Crystal record: Co4SiGe3 (Cm)

The starting structure is that of CoGe (C2/m), with 1/4 of the Ge replaced by Si in one ordered arrangement.

How was it computed?
PBEsol: plane-wave DFT, gave the structure
SevenNet-l3i5: machine-learned potential, relaxed for itself

Computing times, on virtual CPUs of a shared Intel Xeon (Granite Rapids) server
Method | k-points | One run
PBEsol | 10×10×7 | 1.7 min on 4 CPUs
r2SCAN | 10×10×7 | 5.8 min on 1 CPU
SevenNet-l3i5 | n/a | under 1 s on 1 CPU
One run is the wall time to compute the 8-atom cell from scratch, at fixed geometry with those k-points, plus any analysis of its bands, orbitals and charges, which differs between methods.

The density of states is a broadened average over interpolated bands, and can be 20% or more from the value at the Fermi level itself. The properties listed below are for a state with no moment on Co.

Where are the atoms?
The crystal is monoclinic, Cm (No. 8), with a = 11.510 Å, b = 3.643 Å, c = 4.852 Å, β = 99.4°. Its sites are Si 2a (0.4304, 0, 0.718); Co 2a (0.9991, 0, 0.996), 2a (0.9987, 0, 0.503), 2a (0.8066, 0, 0.676), 2a (0.1971, 0, 0.329); Ge 2a (0.8173, 0, 0.182), 2a (0.1837, 0, 0.819), 2a (0.5670, 0, 0.279).

What does the calculation predict?
Property | Method and value
Formation energy (eV/atom) | PBEsol gives −0.362, SevenNet-l3i5 gives −0.316
Volume per atom (Å³) | PBEsol gives 12.55, SevenNet-l3i5 gives 13.11
Bulk modulus (GPa) | PBEsol gives 179, SevenNet-l3i5 gives 156
Density of states at E_F (states/eV per atom) | PBEsol gives 0.52
Shear modulus (GPa) | PBEsol gives 98, SevenNet-l3i5 gives 65
Highest phonon at Γ (cm⁻¹) | PBEsol gives 441, SevenNet-l3i5 gives 369

It has no band gap in PBEsol, and the states at the Fermi level are mainly Co d.

What is known of its stability?
At 0 K, PBEsol finds no imaginary vibration at the zone centre.